Relaxed structures: TiSiO4

In TiSiO4 at 8 GPa, every Ti atom was replaced by Zr or Hf. Each began in the structure of TiSiO4, and the atoms and the lattice relaxed at 8 GPa within its symmetry.

ZrSiO4 (P2/c), at 8 GPa, relaxed in PBEsol (VASP):
{"group": "P2/c", "cell": {"a": 5.252, "b": 5.341, "c": 5.164, "beta": 117.15}, "sites": [["O", "4g", 0.2397, 0.3546, 0.6992], ["O", "4g", 0.311, 0.1027, 0.3419], ["Si", "2f", 0.5, 0.1233, 0.75], ["Zr", "2e", 0, 0.355, 0.25]]}

HfSiO4 (P2/c), at 8 GPa, relaxed in PBEsol (VASP):
{"group": "P2/c", "cell": {"a": 5.229, "b": 5.3, "c": 5.178, "beta": 117.76}, "sites": [["Hf", "2e", 0, 0.3593, 0.25], ["O", "4g", 0.2372, 0.3553, 0.6961], ["O", "4g", 0.3097, 0.1051, 0.3408], ["Si", "2f", 0.5, 0.1214, 0.75]]}
